Relaxed structures: RbTe

One point defect at a time was put into RbTe: Rb vacancy (site 1 of 2); Rb interstitial; H interstitial. The perfect cell has 36 atoms. Its lattice was held, and the atoms relaxed.

A neutral Rb vacancy (site 1 of 2) in RbTe (P-62m), 36-atom cell, spin-polarized, relaxed in r2SCAN:
35
Lattice="-9.9947 0 -6.7185 4.9974 8.6557 -6.7185 4.9974 -8.6557 -6.7185" pbc="T T T"
Te -0.048 0 -18.212
Te -0.131 0 -15.431
Rb -1.596 -2.747 -13.421
Rb -1.596 2.747 -13.421
Te 5.065 -2.983 -12.104
Te 5.065 2.983 -12.104
Te -0.024 -5.788 -12
Te -4.99 -2.882 -12.034
Te -4.99 2.882 -12.034
Te -0.024 5.788 -12
Te -0.043 0 -11.477
Rb 1.815 -2.9 -10.228
Rb 6.413 0 -10.221
Rb 1.815 2.9 -10.228
Rb -3.506 0 -10.079
Rb -3.233 -5.722 -9.933
Rb -3.233 5.722 -9.933
Te -0.039 0 -8.693
Te 0.101 -5.593 -8.156
Te 0.101 5.593 -8.156
Te -5.016 -2.881 -8.09
Te 4.999 -2.856 -8.122
Te -5.016 2.881 -8.09
Te 4.999 2.856 -8.122
Rb 3.461 -5.88 -6.73
Rb -1.618 -2.694 -6.708
Rb -6.842 0 -6.682
Rb 3.138 0 -6.716
Rb -1.618 2.694 -6.708
Rb 3.461 5.88 -6.73
Te -0.032 0 -4.724
Rb 1.75 -3.002 -3.349
Rb 1.75 3.002 -3.349
Rb -3.567 0 -3.2
Te -0.006 0 -1.939

A neutral Rb vacancy (site 1 of 2) in RbTe (P-62m), 36-atom cell, spin-polarized, relaxed in PBEsol:
35
Lattice="-9.9093 0 -6.4572 4.9546 8.5817 -6.4572 4.9546 -8.5817 -6.4572" pbc="T T T"
Te 0.011 0 -17.421
Te -0.496 0 -14.615
Rb -1.66 -2.853 -12.748
Rb -1.66 2.853 -12.748
Te 5.033 -3.009 -11.689
Te 5.033 3.009 -11.689
Te 0.349 0 -11.564
Te -5.011 -2.819 -11.472
Te -5.011 2.819 -11.472
Te -0.043 -5.863 -11.387
Te -0.043 5.863 -11.387
Rb 1.885 -2.841 -9.96
Rb 1.885 2.841 -9.96
Rb 6.258 0 -9.921
Rb -3.521 0 -9.724
Rb -3.221 -5.786 -9.353
Rb -3.221 5.786 -9.353
Te -0.078 0 -8.729
Te 0.208 -5.334 -8.019
Te 0.208 5.334 -8.019
Te -4.936 -2.898 -7.768
Te 4.961 -2.82 -7.829
Te 4.961 2.82 -7.829
Te -4.936 2.898 -7.768
Rb -1.574 -2.582 -6.492
Rb 3.039 0 -6.535
Rb -1.574 2.582 -6.492
Rb 3.441 -5.785 -6.406
Rb -6.765 0 -6.435
Rb 3.441 5.785 -6.406
Te -0.001 0 -4.512
Rb 1.697 -2.961 -3.176
Rb 1.697 2.961 -3.176
Rb -3.508 0 -2.953
Te -0.054 0 -1.713

A neutral Rb interstitial in RbTe (P-62m), 36-atom cell, spin-polarized, relaxed in r2SCAN:
37
Lattice="-9.9947 0 -6.7185 4.9974 8.6557 -6.7185 4.9974 -8.6557 -6.7185" pbc="T T T"
Te 0.047 -0.082 -18.174
Te 0.024 -0.042 -15.379
Rb -1.613 2.793 -13.533
Rb -1.618 -2.784 -13.425
Rb 3.22 0.01 -13.425
Te -4.999 -2.89 -11.97
Te -4.946 2.871 -12.043
Te 5.002 2.885 -11.97
Te -0.013 5.719 -12.043
Te 0.104 -5.763 -11.929
Te 4.939 -2.971 -11.929
Te -0.071 0.122 -11.508
Rb 1.572 -2.722 -10.125
Rb -3.522 0.007 -10.111
Rb 1.754 3.053 -10.111
Rb -3.231 5.596 -10.098
Rb -3.193 -5.663 -10.044
Rb 3.3 -5.715 -10.033
Rb 6.5 -0.066 -10.044
Te -0.033 0.058 -8.708
Te 0.119 -5.77 -8.176
Te 4.938 -2.988 -8.176
Te -4.983 -2.884 -8.221
Te 4.99 2.873 -8.221
Te -4.968 2.885 -8.126
Te -0.015 5.745 -8.126
Rb -1.601 2.773 -7.002
Rb -1.601 -2.786 -6.744
Rb -6.754 -0.005 -6.707
Rb 3.213 -0.006 -6.744
Rb 3.382 5.847 -6.707
Rb 3.414 -5.913 -6.331
Te -0.041 0.071 -4.748
Rb -3.621 -0.226 -3.367
Rb 2.006 3.023 -3.367
Rb 1.726 -2.99 -3.337
Te -0.04 0.07 -1.944

A neutral Rb interstitial in RbTe (P-62m), 36-atom cell, spin-polarized, relaxed in PBEsol (doubtful):
37
Lattice="-9.9093 0 -6.4572 4.9546 8.5817 -6.4572 4.9546 -8.5817 -6.4572" pbc="T T T"
Te 0.051 -0.089 -17.53
Te 0.03 -0.052 -14.727
Rb -1.615 2.797 -12.997
Rb -1.623 -2.793 -12.903
Rb 3.23 0.009 -12.903
Te -4.894 2.845 -11.501
Te -0.017 5.661 -11.501
Te 0.105 -5.716 -11.426
Te -4.949 -2.851 -11.43
Te 4.898 -2.949 -11.426
Te 4.943 2.86 -11.43
Te -0.076 0.132 -11.107
Rb 1.555 -2.693 -9.754
Rb -3.175 -5.647 -9.652
Rb 6.478 -0.074 -9.652
Rb -3.449 -0.002 -9.704
Rb 1.726 2.986 -9.704
Rb -3.224 5.584 -9.711
Rb 3.272 -5.667 -9.649
Te -0.011 0.02 -8.299
Te -4.953 -2.882 -7.96
Te 4.972 2.848 -7.96
Te 0.122 -5.716 -7.908
Te 4.889 -2.963 -7.908
Te -4.934 2.86 -7.894
Te -0.01 5.703 -7.894
Rb -1.606 2.781 -6.788
Rb -1.615 -2.796 -6.471
Rb -6.659 -0.011 -6.456
Rb 3.229 0.001 -6.471
Rb 3.339 5.761 -6.456
Rb 3.358 -5.817 -6.037
Te -0.055 0.095 -4.618
Rb 1.683 -2.916 -3.202
Rb -3.551 -0.203 -3.244
Rb 1.951 2.974 -3.244
Te -0.061 0.105 -1.802

A neutral H interstitial in RbTe (P-62m), 36-atom cell, relaxed in r2SCAN:
37
Lattice="-9.9947 0 -6.7185 4.9974 8.6557 -6.7185 4.9974 -8.6557 -6.7185" pbc="T T T"
Te -0.009 -0.015 -18.208
Te 0.032 -0.025 -15.405
Rb 3.292 0.149 -13.532
Rb -1.529 -2.801 -13.397
Rb -1.556 2.738 -13.379
Te 5.059 -2.828 -12.069
Te 0.355 -5.811 -11.954
Te -5.008 -2.913 -12.046
Te 0.071 5.714 -12.024
Te -5.021 2.881 -11.858
Te 5.036 2.88 -11.652
Te 0.061 0.02 -11.492
Rb -3.452 -5.651 -10.191
Rb 1.864 -2.907 -10.185
Rb -3.449 -0.023 -10.062
Rb -3.236 5.644 -10.065
Rb 6.563 -0.052 -9.981
Rb 1.769 3 -9.982
Te -0.12 -5.761 -8.939
Te 0.044 -0.039 -8.694
Te -5.055 2.879 -8.217
Te 0.04 5.819 -8.154
Te -4.934 -2.891 -8.109
Te 5.011 -2.933 -8.128
Te 5.105 2.857 -8.024
Rb 3.241 -5.914 -6.822
Rb -1.475 -2.912 -6.797
Rb -1.452 2.75 -6.802
H 0.079 -5.786 -6.695
Rb -6.738 0.011 -6.669
Rb 3.232 -0.001 -6.691
Rb 3.468 5.875 -6.709
Te 0.065 -0.057 -4.763
Rb -3.36 -0.13 -3.454
Rb 1.719 3.008 -3.368
Rb 1.804 -2.993 -3.249
Te 0.042 0.012 -1.961

A neutral H interstitial in RbTe (P-62m), 36-atom cell, relaxed in PBEsol:
37
Lattice="-9.9093 0 -6.4572 4.9546 8.5817 -6.4572 4.9546 -8.5817 -6.4572" pbc="T T T"
Te -0.005 -0.024 -17.561
Te 0.077 0.018 -14.75
Rb -1.546 -2.822 -12.934
Rb 3.278 0.14 -12.909
H 5.182 2.501 -12.921
Rb -1.579 2.751 -12.938
Te 0.201 -5.768 -11.504
Te -4.959 -2.889 -11.509
Te 5.009 -2.805 -11.538
Te 0.05 5.655 -11.516
Te -4.792 2.964 -11.288
Te 0.026 -0.01 -11.109
Te 5.027 2.94 -11.036
Rb -3.297 -5.641 -9.827
Rb 1.794 -2.896 -9.782
Rb -3.365 -0.026 -9.699
Rb 6.567 -0.081 -9.598
Rb 1.672 2.944 -9.623
Rb -3.179 5.692 -9.649
Te -0.052 -5.686 -8.366
Te 0.034 -0.029 -8.299
Te -5.083 2.829 -8.112
Te -4.856 -2.862 -7.869
Te 4.953 -2.907 -7.862
Te 4.924 2.705 -7.882
Te 0.046 5.812 -7.888
Rb -1.555 2.78 -6.564
Rb 3.253 -5.815 -6.481
Rb -1.503 -2.847 -6.465
Rb -6.66 0.008 -6.454
Rb 3.429 5.77 -6.468
Rb 3.227 -0.015 -6.387
Te 0.042 -0.025 -4.636
Rb -3.331 -0.066 -3.33
Rb 1.664 2.972 -3.301
Rb 1.789 -2.886 -3.094
Te 0.021 0.046 -1.826
